Relaxed structures from a DFT study of Sn on Mg's site in MgF2 (P42/mnm)

They can include metastable forms and reference structures, such as a clean host or a free molecule. Learned potentials proposed many of the starting structures, and made any amorphous part.

A periodic cell (F128Mg63Sn, charge +1, atomic moments summing to 0.9 μB), relaxed in r2SCAN:
192
Lattice="-9.2388 -9.2388 0 9.2388 -9.2388 0 0 -9.2388 12.1788" pbc="T T T"
F -1.364 -15.328 0
Mg 0.009 -13.863 0
F -3.223 -12.465 0
F 1.408 -12.474 -0.001
F 7.75 -10.722 0
F -6.079 -10.603 0
F -1.4 -10.643 -0.001
F 3.229 -10.649 0
Mg -4.613 -9.23 -0.001
Mg 0.001 -9.239 0
Mg 4.614 -9.248 0
Sn 9.238 -9.238 0.001
F -7.748 -7.757 -0.001
F -3.227 -7.829 0
F 1.401 -7.835 0
F -6.001 -6.005 0
F -1.406 -6.004 0
F 3.225 -6.013 0
Mg -4.619 -4.62 0
Mg -0.008 -4.615 0
Mg 4.62 -4.619 0
F -3.236 -3.234 -0.001
F 1.365 -3.15 0
F -3.718 -14.761 1.513
F 0.918 -14.782 1.525
F -5.52 -12.955 1.513
F -0.92 -12.973 1.513
F 3.715 -12.956 1.531
Mg -2.309 -11.553 1.517
Mg 2.31 -11.553 1.52
F -3.725 -10.159 1.514
F 0.914 -10.154 1.509
F 5.535 -10.157 1.526
F -5.535 -8.322 1.526
F -0.913 -8.324 1.509
F 3.727 -8.319 1.514
Mg -2.309 -6.924 1.52
Mg 2.311 -6.924 1.517
F -3.714 -5.523 1.531
F 0.92 -5.505 1.514
F -0.917 -3.697 1.526
Mg -2.357 -16.125 1.552
Mg 2.378 -16.104 1.575
Mg -6.881 -11.591 1.553
Mg 6.862 -11.613 1.575
F -0.941 -17.541 1.689
F -8.299 -10.176 1.686
F 1.401 -17.08 3.044
F -3.222 -12.463 3.035
F 1.401 -12.469 3.034
F -1.399 -10.642 3.029
F 3.226 -10.643 3.035
F 7.838 -10.639 3.045
Mg 0.001 -9.238 3.017
F -3.224 -7.836 3.034
F 1.401 -7.835 3.029
F -1.4 -6.009 3.035
F 3.224 -6.015 3.035
F -3.229 -17.069 3.057
F -1.411 -15.254 3.057
F 3.232 -15.249 3.091
Mg -4.619 -13.858 3.054
Mg -0.003 -13.859 3.05
Mg 4.62 -13.859 3.066
F -7.826 -12.464 3.057
F 6.008 -12.469 3.091
F -6.009 -10.649 3.057
Mg -4.611 -9.241 3.051
Mg 4.613 -9.237 3.051
Mg 0.004 -4.619 3.051
Mg 0 -18.479 3.203
F 0.915 -10.153 4.527
F -0.913 -8.324 4.527
F 0.918 -19.396 4.64
F -0.918 -17.561 4.64
F 3.701 -17.574 4.565
Mg -2.32 -16.159 4.592
Mg 2.307 -16.173 4.598
F -3.711 -14.766 4.565
F 0.904 -14.781 4.566
F 5.531 -14.768 4.575
F -5.526 -12.949 4.565
F -0.908 -12.948 4.565
F 3.709 -12.949 4.575
F 8.336 -12.936 4.567
Mg -6.918 -11.558 4.593
Mg -2.31 -11.552 4.553
Mg 2.312 -11.553 4.555
Mg 6.932 -11.545 4.599
F -3.704 -10.148 4.566
F 5.539 -10.143 4.566
F 3.707 -8.329 4.566
Mg -2.311 -6.926 4.555
Mg 2.312 -6.926 4.553
F 0.911 -5.53 4.565
Mg 0.001 -9.239 6.018
F -1.397 -19.874 6.11
F -3.226 -17.074 6.104
F 1.396 -17.081 6.11
F -6.018 -15.258 6.076
F -1.403 -15.252 6.103
F 3.219 -15.259 6.102
Mg -4.618 -13.858 6.086
Mg 0.001 -13.859 6.089
Mg 4.62 -13.859 6.092
F -7.834 -12.466 6.104
F -3.218 -12.458 6.076
F 1.404 -12.466 6.075
F 6.019 -12.459 6.102
F -6.012 -10.643 6.104
F -1.395 -10.635 6.068
F 3.227 -10.643 6.074
Mg -4.619 -9.239 6.089
Mg 4.62 -9.239 6.089
F -3.226 -7.835 6.074
F 1.398 -7.843 6.068
F -1.403 -6.012 6.074
Mg 0.001 -4.62 6.089
Mg 0 -18.478 6.16
F 0.92 -10.156 7.538
F -0.917 -8.321 7.538
F -0.909 -22.187 7.612
Mg -2.31 -20.791 7.625
Mg 2.312 -20.791 7.623
F -3.705 -19.388 7.612
F -5.537 -17.574 7.612
F 3.705 -17.569 7.612
Mg -6.93 -16.171 7.579
Mg -2.31 -16.164 7.623
Mg 2.311 -16.165 7.625
Mg 6.919 -16.159 7.585
F -8.335 -14.781 7.612
F -3.707 -14.767 7.603
F 0.91 -14.769 7.613
F 5.527 -14.768 7.613
F 3.712 -12.95 7.614
F -5.529 -12.948 7.604
F -0.903 -12.936 7.612
Mg 2.322 -11.558 7.586
Mg -2.306 -11.544 7.58
F -3.7 -10.142 7.613
F 0.914 -19.393 7.651
F -0.913 -17.563 7.651
Mg 0.002 -9.238 8.974
Mg -0.003 -23.098 9.127
F -3.222 -21.702 9.143
F 1.401 -21.708 9.143
F -1.399 -19.881 9.149
F 3.226 -19.881 9.144
Mg -4.611 -18.48 9.128
Mg 4.612 -18.476 9.127
F -7.837 -17.078 9.133
F -3.225 -17.074 9.144
F 1.401 -17.075 9.149
F 6.01 -17.068 9.121
F 3.223 -15.254 9.144
F 7.827 -15.253 9.121
F -6.006 -15.248 9.087
F -1.4 -15.248 9.144
Mg -4.618 -13.858 9.112
Mg 0.004 -13.858 9.128
Mg 4.62 -13.859 9.124
F -3.23 -12.468 9.087
F 1.412 -12.462 9.122
F -1.399 -10.637 9.134
F 3.229 -10.648 9.122
Mg 0.001 -18.478 9.162
F 8.3 -17.54 10.49
F 0.942 -10.174 10.492
F 3.716 -22.194 10.647
Mg -6.86 -16.104 10.603
Mg 6.882 -16.125 10.625
F -3.713 -14.761 10.647
Mg -2.377 -11.613 10.603
Mg 2.358 -11.592 10.626
F 0.918 -24.02 10.652
F -0.919 -22.212 10.665
Mg -2.309 -20.792 10.661
Mg 2.31 -20.793 10.658
F -3.725 -19.398 10.664
F 0.915 -19.393 10.669
F 5.537 -19.395 10.652
F -5.533 -17.56 10.652
F -0.912 -17.563 10.669
F 3.727 -17.558 10.664
Mg -2.309 -16.163 10.659
Mg 2.311 -16.164 10.661
F 5.521 -14.761 10.665
F 0.921 -14.744 10.665
F 3.719 -12.955 10.665
F -0.917 -12.935 10.653
F 6.081 -17.114 12.177

A periodic cell (F52Mg25Sn), relaxed in r2SCAN:
78
Lattice="9.2388 0 -3.0447 0 4.6194 -9.1341 4.6194 9.2388 0" pbc="T T T"
Mg 6.866 6.966 -10.614
F 10.157 8.312 -10.63
F 8.327 10.098 -10.64
Mg 11.458 11.466 -10.616
F 10.119 12.923 -10.625
F 8.223 5.625 -10.297
Mg 4.597 4.643 -9.131
F 10.66 6.037 -9.126
F 5.937 6.077 -9.099
F 1.63 6.184 -9.138
F 3.293 7.917 -9.137
F 7.784 7.889 -9.102
Mg 9.232 9.196 -9.115
Mg 4.645 9.305 -9.143
F 10.601 10.604 -9.098
F 6.008 10.718 -9.137
F 12.428 12.445 -9.135
F 7.804 12.489 -9.137
Mg 9.238 4.616 -8.99
F 12.952 10.174 -7.687
F 5.511 3.719 -7.635
F 3.721 5.545 -7.584
Mg 6.914 6.939 -7.599
Mg 2.4 7.006 -7.574
F 10.145 8.312 -7.597
F 5.544 8.368 -7.629
F 8.33 10.127 -7.62
F 3.701 10.155 -7.606
Mg 6.988 11.527 -7.579
Mg 11.528 11.555 -7.615
F 8.313 5.543 -7.537
F 1.008 3.634 -7.285
F 3.296 3.183 -6.059
F 7.772 3.275 -6.114
Mg 4.635 4.622 -6.092
Mg 9.216 4.595 -6.054
F 6.018 6.022 -6.088
F 10.617 5.981 -6.122
F 7.848 7.835 -6.088
F 3.247 7.873 -6.055
Mg 9.23 9.235 -6.088
Mg 4.648 9.26 -6.123
F 6.084 10.593 -6.069
F 10.56 10.68 -6.122
F 12.849 10.242 -4.93
Mg 2.338 2.301 -4.565
Mg 6.87 2.336 -4.604
F 5.531 3.733 -4.556
F 10.159 3.692 -4.57
F 3.718 5.546 -4.582
Mg 11.465 6.846 -4.603
Mg 2.313 6.929 -4.566
Mg 6.952 6.917 -4.578
F 5.555 8.315 -4.639
F 10.148 8.311 -4.594
F 0.913 3.679 -4.492
F 8.319 5.488 -4.547
F 8.355 10.138 -4.545
Mg 4.632 9.236 -3.187
F 3.262 3.252 -3.081
Mg 4.627 4.664 -3.063
F 6.071 5.98 -3.072
F 7.921 7.785 -3.076
Sn 9.216 0.022 -3.044
F 1.441 1.407 -3.046
F 6.066 1.365 -3.042
F 7.853 3.137 -3.041
Mg 9.217 4.55 -3.033
F 10.567 5.936 -3.042
F 12.255 7.645 -3.041
F 3.21 7.815 -3.049
Mg 9.269 9.213 -3.049
F 5.635 8.252 -1.843
F 3.753 0.933 -1.557
Mg 2.408 2.385 -1.563
Mg 6.992 6.897 -1.559
F 5.533 3.761 -1.541
F 3.702 5.537 -1.548

A periodic cell (F52Mg25Sn, charge -2), relaxed in r2SCAN:
78
Lattice="9.2388 0 -3.0447 0 4.6194 -9.1341 4.6194 9.2388 0" pbc="T T T"
Sn 13.71 13.794 -12.117
F 10.156 12.934 -10.665
Mg 6.833 6.964 -10.629
F 10.181 8.332 -10.648
F 8.325 10.099 -10.644
Mg 11.471 11.433 -10.596
F 8.105 5.632 -10.222
Mg 4.587 4.633 -9.162
F 1.557 6.196 -9.209
F 3.277 7.864 -9.18
Mg 4.603 9.281 -9.152
F 6.024 10.634 -9.152
F 7.863 12.43 -9.18
Mg 9.3 4.565 -9.108
F 5.878 6.106 -9.098
F 10.572 6.159 -9.133
F 7.765 7.909 -9.125
Mg 9.242 9.184 -9.126
F 10.602 10.596 -9.082
F 12.476 12.38 -9.143
F 5.544 3.688 -7.771
F 12.916 10.067 -7.775
F 5.53 8.315 -7.656
F 8.299 10.094 -7.676
F 3.721 5.463 -7.57
F 8.365 5.591 -7.604
Mg 2.364 6.912 -7.626
Mg 6.934 6.92 -7.63
F 10.152 8.324 -7.59
F 3.661 10.047 -7.592
Mg 11.619 11.549 -7.56
Mg 6.966 11.591 -7.613
F 1.721 3.7 -6.422
F 7.433 3.635 -6.158
F 10.607 5.972 -6.151
F 3.771 2.827 -6.054
Mg 4.768 4.492 -6.111
Mg 9.113 4.616 -6.05
F 6.021 6.028 -6.1
F 3.27 7.785 -6.112
F 7.836 7.835 -6.101
Mg 4.661 9.178 -6.127
Mg 9.216 9.283 -6.105
F 6.103 10.492 -6.145
F 10.672 10.602 -6.088
F 8.569 1.734 -5.487
Mg 2.319 2.38 -4.716
F 10.161 3.763 -4.577
F 3.714 5.469 -4.644
Mg 11.455 6.843 -4.627
Mg 2.323 6.915 -4.594
Mg 6.93 6.939 -4.57
F 5.517 8.28 -4.598
F 10.132 8.289 -4.599
F 8.331 10.065 -4.558
Mg 7.007 2.237 -4.543
F 5.603 3.702 -4.464
F 8.317 5.546 -4.519
F 0.701 3.542 -4.327
F 6.243 10.54 -3.179
F 3.221 3.26 -3.134
Mg 4.618 4.624 -3.084
F 6.044 5.974 -3.075
F 3.209 7.809 -3.073
F 7.919 7.762 -3.06
Mg 9.239 9.218 -3.063
Mg 4.628 9.32 -3.088
F 5.936 1.441 -3.018
F 7.827 3.206 -2.987
Mg 9.214 4.552 -3.035
F 10.519 5.948 -3.034
F 12.312 7.408 -3.046
F 5.652 8.239 -1.838
F 3.727 0.912 -1.551
Mg 2.32 2.343 -1.646
F 3.665 5.484 -1.594
F 5.509 3.763 -1.534
Mg 6.959 6.884 -1.55

A periodic cell (F52Mg25Sn, charge -2), relaxed in r2SCAN:
78
Lattice="9.2388 0 -3.0447 0 4.6194 -9.1341 4.6194 9.2388 0" pbc="T T T"
Mg 6.932 6.905 -10.656
F 8.399 9.994 -10.684
Mg 11.488 11.493 -10.628
F 10.097 12.932 -10.59
F 10.266 8.31 -10.492
F 8.38 5.645 -10.45
F 5.99 6.012 -9.152
F 6.05 10.598 -9.177
Mg 9.219 4.576 -9.095
Mg 4.513 4.654 -9.121
Sn 0.685 4.801 -9.106
F 3.247 7.826 -9.137
F 7.801 7.861 -9.105
Mg 4.604 9.249 -9.137
Mg 9.262 9.191 -9.115
F 10.61 10.626 -9.089
F 7.894 12.312 -9.141
F 12.389 12.456 -9.097
F 10.668 5.96 -9.022
F 12.968 10.122 -7.697
F 5.5 3.693 -7.641
F 8.315 5.548 -7.635
Mg 2.304 6.789 -7.638
Mg 6.899 6.9 -7.625
F 5.54 8.315 -7.636
F 10.2 8.354 -7.597
F 3.718 10.113 -7.586
F 8.318 10.066 -7.612
Mg 6.96 11.446 -7.595
Mg 11.55 11.533 -7.589
F 3.925 5.644 -7.501
F 5.473 12.608 -7.268
F 10.581 6.161 -6.159
F 3.265 3.166 -6.095
F 7.771 3.35 -6.139
Mg 4.667 4.585 -6.079
Mg 9.235 4.699 -6.147
F 6.103 5.962 -6.062
F 3.254 7.793 -6.097
F 7.869 7.793 -6.108
Mg 4.633 9.183 -6.107
Mg 9.249 9.212 -6.086
F 6.128 10.477 -6.051
F 10.498 10.723 -6.133
F 12.794 10.303 -5.072
F 10.484 4.059 -4.886
Mg 2.326 2.281 -4.581
Mg 6.902 2.322 -4.597
F 0.904 3.678 -4.55
F 5.517 3.679 -4.577
F 8.364 5.437 -4.56
F 3.749 5.506 -4.557
Mg 2.363 6.942 -4.576
Mg 6.999 6.88 -4.558
Mg 11.535 6.883 -4.555
F 5.561 8.257 -4.64
F 10.194 8.341 -4.615
F 8.338 10.089 -4.55
F 9.996 2.429 -3.401
F 1.42 1.434 -3.062
F 6.044 1.371 -3.053
F 3.328 3.171 -3.127
Mg 9.382 4.35 -3.106
Mg 4.66 4.595 -3.051
F 6.128 5.872 -3.09
F 8.092 7.657 -3.124
F 3.287 7.767 -3.055
Mg 4.652 9.193 -3.073
F 7.703 3.269 -3.048
F 10.592 5.876 -3.015
F 12.251 7.674 -2.998
Mg 9.312 9.188 -3.049
F 5.938 8.206 -2.037
F 3.724 0.931 -1.607
Mg 2.332 2.425 -1.582
F 3.726 5.493 -1.56
Mg 7.091 6.777 -1.596
F 5.516 3.68 -1.503

A periodic cell (F128Mg63Sn, charge -1, atomic moments summing to 0.5 μB), relaxed in r2SCAN:
192
Lattice="-9.2388 -9.2388 0 9.2388 -9.2388 0 0 -9.2388 12.1788" pbc="T T T"
F -1.386 -15.247 -0.001
Mg -4.613 -13.859 0.001
Mg 0.026 -13.876 0
F 5.962 -12.483 0.002
F -1.399 -10.625 -0.001
Sn -9.038 -9.333 0.02
Mg 0.003 -9.235 0
F 1.409 -7.85 -0.001
F 6.021 -7.817 -0.001
F -1.409 -6.015 0
F 3.231 -6.029 -0.001
Mg -4.606 -4.607 -0.001
Mg -0.014 -4.608 0
F -1.426 -1.732 0.014
Mg -2.299 -16.155 1.541
F -3.705 -14.762 1.521
F -5.518 -12.968 1.523
F 3.704 -12.953 1.538
F -0.902 -12.925 1.508
Mg -6.926 -11.572 1.538
Mg -2.311 -11.544 1.514
Mg 2.319 -11.547 1.521
F 5.532 -10.159 1.527
F -3.687 -10.124 1.525
F 0.917 -10.148 1.508
F -5.536 -8.319 1.518
F -0.913 -8.324 1.509
F 3.711 -8.34 1.518
Mg -2.314 -6.924 1.522
Mg 2.322 -6.932 1.515
F 0.903 -5.562 1.503
F -3.698 -5.52 1.539
Mg 2.352 -16.094 1.559
F 0.947 -14.689 1.581
Mg 6.904 -11.599 1.574
F -0.925 -3.768 1.574
F -0.933 -17.42 1.957
F -8.405 -10.47 2.091
Mg -4.617 -13.858 3.05
F -3.214 -12.454 3.037
F -1.393 -10.637 3.032
F 3.231 -10.638 3.04
Mg -4.626 -9.236 3.042
Mg 0.003 -9.236 3.013
Mg 4.631 -9.238 3.047
F -3.231 -7.83 3.041
F 1.404 -7.841 3.031
F -1.395 -6.033 3.049
F 3.223 -6.024 3.043
F 1.447 -17.093 3.076
F -3.282 -17.03 3.08
F 3.24 -15.248 3.087
F -1.467 -15.147 3.092
Mg 4.619 -13.859 3.054
Mg -0.016 -13.825 3.056
F -7.709 -12.639 3.107
F 5.999 -12.48 3.086
F 1.397 -12.436 3.05
F -5.962 -10.676 3.065
F 7.735 -10.616 3.121
Mg 0.026 -4.65 3.051
Mg -0.03 -18.481 3.235
F 0.921 -10.147 4.518
F -0.915 -8.325 4.519
F 3.712 -17.567 4.574
Mg 2.303 -16.175 4.587
Mg -2.319 -16.148 4.573
F -3.722 -14.76 4.582
F 0.9 -14.77 4.567
F 5.528 -14.767 4.569
F -5.497 -12.937 4.584
F -0.897 -12.914 4.584
F 3.709 -12.947 4.569
F 8.346 -12.94 4.559
Mg -6.926 -11.559 4.564
Mg 6.914 -11.558 4.603
Mg -2.315 -11.542 4.553
Mg 2.32 -11.544 4.564
F 5.507 -10.156 4.588
F -3.696 -10.134 4.563
F 3.696 -8.338 4.566
Mg -2.316 -6.927 4.564
Mg 2.317 -6.93 4.556
F 0.888 -5.572 4.587
F 0.913 -19.4 4.718
F -0.92 -17.537 4.708
Mg 0.005 -9.238 6.005
F -1.416 -19.868 6.12
Mg -4.623 -18.471 6.091
F -3.236 -17.06 6.099
F 1.4 -17.08 6.116
F 6.006 -17.066 6.078
F 3.214 -15.26 6.094
F -6.017 -15.248 6.075
F -1.415 -15.235 6.103
F 7.819 -15.232 6.074
Mg 0.004 -13.857 6.089
Mg 4.613 -13.861 6.084
Mg 9.238 -13.852 6.085
Mg -4.616 -13.85 6.091
F -7.819 -12.475 6.1
F -3.211 -12.456 6.079
F 1.418 -12.475 6.074
F 6.015 -12.463 6.107
F -6.006 -10.646 6.092
F -1.402 -10.632 6.058
F 3.23 -10.645 6.085
Mg -4.618 -9.238 6.085
F 1.411 -7.843 6.061
Mg -0.008 -18.474 6.175
F 0.919 -10.162 7.476
F -0.917 -8.3 7.46
F -0.894 -22.145 7.59
Mg -2.319 -20.78 7.626
Mg 2.32 -20.78 7.609
F -3.695 -19.368 7.61
F -5.525 -17.562 7.603
F 3.693 -17.585 7.605
Mg -6.929 -16.157 7.581
Mg -2.316 -16.161 7.614
Mg 2.317 -16.174 7.62
Mg 6.923 -16.151 7.606
F -8.343 -14.762 7.607
F -3.702 -14.756 7.605
F 0.899 -14.803 7.594
F 5.509 -14.767 7.588
F 3.725 -12.953 7.595
F -5.522 -12.937 7.607
F -0.894 -12.945 7.609
Mg 2.317 -11.56 7.608
Mg -2.306 -11.547 7.585
F -3.712 -10.146 7.598
F 0.918 -19.384 7.658
F -0.92 -17.562 7.663
Mg -0.011 -9.22 8.948
Mg -0.019 -23.056 9.119
F -3.217 -21.694 9.138
F 1.397 -21.669 9.123
F -1.395 -19.875 9.146
F 3.233 -19.876 9.135
Mg -4.623 -18.472 9.133
Mg 4.628 -18.473 9.131
F -7.778 -17.069 9.089
F -3.233 -17.063 9.136
F 1.402 -17.08 9.146
F 5.939 -17.015 9.093
F -1.393 -15.269 9.13
F 3.224 -15.268 9.133
F -5.984 -15.234 9.08
F 7.749 -15.114 9.075
Mg 0.023 -13.884 9.123
Mg 4.627 -13.867 9.124
Mg -4.608 -13.844 9.122
F 1.49 -12.587 9.083
F -3.228 -12.463 9.099
F 3.3 -10.69 9.1
F -1.445 -10.633 9.079
Mg 0.002 -18.476 9.165
F 8.298 -17.368 10.159
F 0.934 -10.343 10.153
F 0.949 -23.916 10.593
F 3.708 -22.187 10.638
F -3.683 -19.359 10.65
F 5.542 -19.392 10.646
Mg -6.879 -16.077 10.602
Mg 6.934 -16.146 10.633
F -3.695 -14.752 10.638
F -0.923 -13.002 10.609
F 3.721 -12.981 10.647
Mg -2.327 -11.591 10.621
Mg 2.338 -11.58 10.633
F -0.901 -22.16 10.673
Mg -2.312 -20.783 10.662
Mg 2.318 -20.786 10.654
F 0.916 -19.387 10.67
F -5.542 -17.56 10.654
F -0.913 -17.562 10.669
F 3.708 -17.58 10.662
Mg -2.314 -16.161 10.655
Mg 2.321 -16.171 10.662
F 0.905 -14.797 10.667
F 5.531 -14.761 10.66
F 1.417 -25.891 12.162
F -3.221 -21.688 12.177
F 1.413 -21.693 12.177
F -5.901 -19.985 12.169
F 3.237 -19.881 12.177
Mg -4.629 -18.481 12.176
Mg 4.65 -18.48 12.177
F -3.231 -17.067 12.177
F -5.929 -15.217 12.175
F 1.413 -12.49 12.169

A periodic cell (F52Mg25Sn), relaxed in r2SCAN:
78
Lattice="9.2388 0 -3.0447 0 4.6194 -9.1341 4.6194 9.2388 0" pbc="T T T"
Mg 6.848 6.979 -10.601
F 10.14 8.298 -10.629
F 8.314 10.114 -10.641
Mg 11.473 11.471 -10.614
F 10.138 12.934 -10.631
F 8.184 5.638 -10.23
Mg 4.596 4.646 -9.128
F 10.659 6.024 -9.124
F 1.672 6.104 -9.134
F 5.912 6.098 -9.086
F 3.277 7.918 -9.13
F 7.762 7.915 -9.093
Mg 9.218 9.21 -9.112
Mg 4.635 9.301 -9.134
F 10.596 10.608 -9.102
F 6.002 10.707 -9.131
F 12.435 12.434 -9.125
F 7.807 12.494 -9.135
Mg 9.239 4.606 -8.993
F 12.949 10.165 -7.681
F 5.509 3.72 -7.633
F 3.728 5.549 -7.574
Mg 6.915 6.937 -7.593
Mg 11.539 6.929 -7.607
Mg 2.395 6.994 -7.572
F 10.135 8.317 -7.595
F 5.539 8.366 -7.615
F 3.691 10.141 -7.596
F 8.314 10.142 -7.612
Mg 6.961 11.549 -7.587
Mg 11.526 11.55 -7.61
F 8.323 5.547 -7.525
F 0.952 3.666 -7.386
F 3.26 3.205 -6.062
F 7.752 3.296 -6.112
Mg 4.628 4.625 -6.089
F 6.02 6.021 -6.077
F 10.615 5.982 -6.106
F 7.844 7.838 -6.076
F 3.238 7.869 -6.05
Mg 9.223 9.241 -6.087
Mg 4.641 9.258 -6.115
F 6.062 10.616 -6.071
F 10.533 10.7 -6.122
Mg 9.213 4.596 -6.043
F 12.815 10.257 -4.983
Mg 2.33 2.301 -4.56
Mg 6.854 2.35 -4.606
F 10.145 3.675 -4.553
F 3.708 5.548 -4.579
Mg 6.947 6.919 -4.568
Mg 11.476 6.853 -4.592
F 5.554 8.319 -4.625
F 10.157 8.32 -4.583
F 0.904 3.676 -4.489
F 5.516 3.742 -4.546
F 8.315 5.494 -4.532
F 8.35 10.143 -4.544
Mg 4.633 9.225 -3.169
F 3.249 3.252 -3.075
Mg 4.61 4.673 -3.058
F 6.044 6.009 -3.057
F 7.891 7.808 -3.058
Sn 9.11 0.145 -3.034
F 1.444 1.395 -3.039
F 6.069 1.367 -3.041
F 7.848 3.141 -3.035
Mg 9.214 4.561 -3.022
F 10.566 5.952 -3.035
F 12.335 7.62 -3.036
F 3.212 7.806 -3.047
Mg 9.265 9.216 -3.046
F 5.579 8.285 -1.728
F 3.767 0.94 -1.56
Mg 2.406 2.373 -1.554
F 5.52 3.767 -1.542
F 3.688 5.525 -1.541
Mg 6.963 6.918 -1.539

A periodic cell (F52Mg25Sn, charge +2), relaxed in HSE06:
78
Lattice="9.2388 0 -3.0447 0 4.6194 -9.1341 4.6194 9.2388 0" pbc="T T T"
F 8.341 5.513 -10.672
F 10.182 8.292 -10.664
F 10.151 12.934 -10.661
Mg 6.836 7.013 -10.643
F 8.365 10.084 -10.634
Mg 11.463 11.475 -10.589
F 6.035 6.019 -9.151
F 10.63 6.001 -9.175
F 7.858 7.789 -9.151
F 12.459 12.478 -9.169
Mg 4.639 4.622 -9.137
F 1.391 6 -9.139
F 3.217 7.837 -9.142
Mg 9.273 9.163 -9.115
Mg 4.607 9.271 -9.146
F 10.626 10.607 -9.085
F 5.998 10.707 -9.14
F 7.806 12.48 -9.145
Mg 9.24 4.615 -8.976
F 5.533 8.354 -7.653
F 12.963 10.185 -7.66
F 0.903 3.721 -7.63
F 5.52 3.707 -7.611
F 3.696 5.537 -7.639
F 8.305 5.512 -7.561
Mg 6.922 6.937 -7.599
Mg 2.407 6.997 -7.557
F 10.166 8.295 -7.59
F 8.362 10.092 -7.619
F 3.697 10.176 -7.633
Mg 7.036 11.47 -7.614
Mg 11.537 11.557 -7.596
F 3.202 3.237 -6.116
F 7.836 3.188 -6.055
Mg 4.606 4.644 -6.103
F 6.008 6.032 -6.094
F 10.621 5.986 -6.126
F 7.856 7.825 -6.084
F 3.241 7.871 -6.052
Mg 9.257 9.213 -6.075
Mg 4.646 9.264 -6.136
F 10.661 10.621 -6.062
F 6.026 10.671 -6.123
Mg 9.217 4.594 -6.042
Mg 2.326 2.3 -4.582
Mg 6.827 2.387 -4.564
F 5.502 3.765 -4.559
F 3.696 5.563 -4.589
Mg 2.312 6.929 -4.567
Mg 6.941 6.921 -4.578
Mg 11.456 6.861 -4.621
F 5.558 8.346 -4.618
F 8.343 10.15 -4.567
F 0.901 3.672 -4.517
F 10.167 3.682 -4.545
F 8.33 5.504 -4.524
F 10.167 8.32 -4.539
F 12.959 10.136 -4.548
Mg 4.623 9.241 -3.201
F 3.237 3.25 -3.094
Mg 4.59 4.695 -3.064
F 1.405 1.379 -3.01
F 6.057 1.378 -3.032
F 7.866 3.15 -3.038
Mg 9.257 4.587 -3.033
F 10.646 6.02 -3.036
F 6.005 6.069 -3.027
F 7.828 7.839 -3.026
F 3.233 7.855 -3.004
F 12.471 7.858 -3.039
Mg 9.224 9.235 -3.041
Mg 2.401 2.383 -1.59
F 3.712 0.923 -1.517
F 5.498 3.774 -1.545
F 3.681 5.566 -1.514
Mg 7.026 6.844 -1.535
F 5.522 8.345 -1.505
Sn 4.62 9.238 -0.005

A periodic cell (F52Mg25Sn, charge +1, net moment 1 μB), relaxed in HSE06:
78
Lattice="9.2388 0 -3.0447 0 4.6194 -9.1341 4.6194 9.2388 0" pbc="T T T"
Mg 6.868 6.976 -10.632
F 10.169 8.309 -10.649
F 8.339 10.1 -10.638
Mg 11.471 11.481 -10.613
F 10.133 12.929 -10.646
F 8.3 5.551 -10.52
Mg 4.621 4.63 -9.133
F 5.999 6.038 -9.128
F 10.645 6.021 -9.149
F 1.492 6.09 -9.137
F 7.829 7.832 -9.13
F 3.252 7.87 -9.138
Mg 9.252 9.187 -9.117
Mg 4.626 9.278 -9.145
F 10.617 10.612 -9.1
F 5.997 10.713 -9.138
F 7.796 12.491 -9.14
F 12.441 12.461 -9.149
Mg 9.238 4.617 -8.998
F 12.957 10.176 -7.663
F 5.514 3.71 -7.62
F 3.708 5.54 -7.614
F 8.312 5.526 -7.56
Mg 6.92 6.937 -7.601
Mg 2.392 6.994 -7.574
F 10.154 8.306 -7.597
F 5.539 8.358 -7.639
F 8.341 10.118 -7.62
F 3.701 10.164 -7.622
Mg 6.999 11.508 -7.595
Mg 11.534 11.555 -7.608
F 0.94 3.684 -7.476
F 3.24 3.214 -6.087
F 7.813 3.223 -6.085
Mg 4.62 4.632 -6.095
Mg 9.22 4.598 -6.052
F 6.015 6.026 -6.091
F 10.623 5.99 -6.117
F 7.849 7.831 -6.087
F 3.241 7.868 -6.06
Mg 9.243 9.226 -6.083
Mg 4.643 9.26 -6.126
F 6.049 10.635 -6.093
F 10.622 10.644 -6.092
F 12.922 10.174 -4.705
Mg 2.329 2.302 -4.57
Mg 6.864 2.35 -4.583
F 5.522 3.74 -4.558
F 10.162 3.693 -4.557
F 3.709 5.551 -4.582
Mg 2.312 6.928 -4.567
Mg 6.943 6.921 -4.577
Mg 11.471 6.864 -4.604
F 5.551 8.332 -4.618
F 10.155 8.317 -4.565
F 8.349 10.147 -4.558
F 0.906 3.681 -4.515
F 8.324 5.499 -4.539
Mg 4.625 9.24 -3.179
F 3.246 3.246 -3.078
Mg 4.611 4.67 -3.061
F 1.422 1.395 -3.029
F 6.067 1.366 -3.038
F 7.867 3.144 -3.04
Mg 9.237 4.579 -3.033
F 6.034 6.026 -3.048
F 10.611 5.987 -3.04
F 3.218 7.835 -3.03
F 7.864 7.819 -3.05
F 12.372 7.767 -3.04
Mg 9.242 9.227 -3.045
F 5.563 8.306 -1.656
Mg 2.392 2.376 -1.566
F 3.73 0.928 -1.532
F 5.523 3.757 -1.54
F 3.694 5.548 -1.529
Mg 6.995 6.881 -1.545
Sn 0.001 0.001 -0.001
